Relaxed structures: VCo3

In VCo3, every Co atom was replaced by Mn or Fe. Each began in the structure of VCo3, and the atoms and the lattice relaxed within its symmetry.

VCo3 (Pm-3m), relaxed in SCAN (VASP):
{"group": "Pm-3m", "cell": {"a": 3.465}, "sites": [["Co", "3c", 0, 0.5, 0.5], ["V", "1a", 0, 0, 0]]}

VMn3 (Pm-3m), unstable to distortion according to a learned potential, relaxed in LDA (VASP):
{"group": "Pm-3m", "cell": {"a": 3.501}, "sites": [["Mn", "3c", 0, 0.5, 0.5], ["V", "1a", 0, 0, 0]]}

VMn3 (Pm-3m), unstable to distortion according to a learned potential, relaxed in HSE06 (our DFT code):
{"group": "Pm-3m", "cell": {"a": 3.532}, "sites": [["Mn", "3c", 0, 0.5, 0.5], ["V", "1a", 0, 0, 0]]}

VMn3 (Pm-3m), unstable to distortion according to a learned potential, relaxed in HSEsol (our DFT code):
{"group": "Pm-3m", "cell": {"a": 3.502}, "sites": [["Mn", "3c", 0, 0.5, 0.5], ["V", "1a", 0, 0, 0]]}

VMn3 (Pm-3m), unstable to distortion according to a learned potential, relaxed in WC (SIESTA):
{"group": "Pm-3m", "cell": {"a": 3.541}, "sites": [["Mn", "3c", 0, 0.5, 0.5], ["V", "1a", 0, 0, 0]]}

VFe3 (Pm-3m), spin-polarized, relaxed in LDA (VASP):
{"group": "Pm-3m", "cell": {"a": 3.461}, "sites": [["Fe", "3c", 0, 0.5, 0.5], ["V", "1a", 0, 0, 0]]}

VFe3 (Pm-3m), spin-polarized, relaxed in SCAN (VASP) (doubtful):
{"group": "Pm-3m", "cell": {"a": 3.611}, "sites": [["Fe", "3c", 0, 0.5, 0.5], ["V", "1a", 0, 0, 0]]}

VFe3 (Pm-3m), spin-polarized, relaxed in WC (SIESTA) (doubtful):
{"group": "Pm-3m", "cell": {"a": 3.523}, "sites": [["Fe", "3c", 0, 0.5, 0.5], ["V", "1a", 0, 0, 0]]}
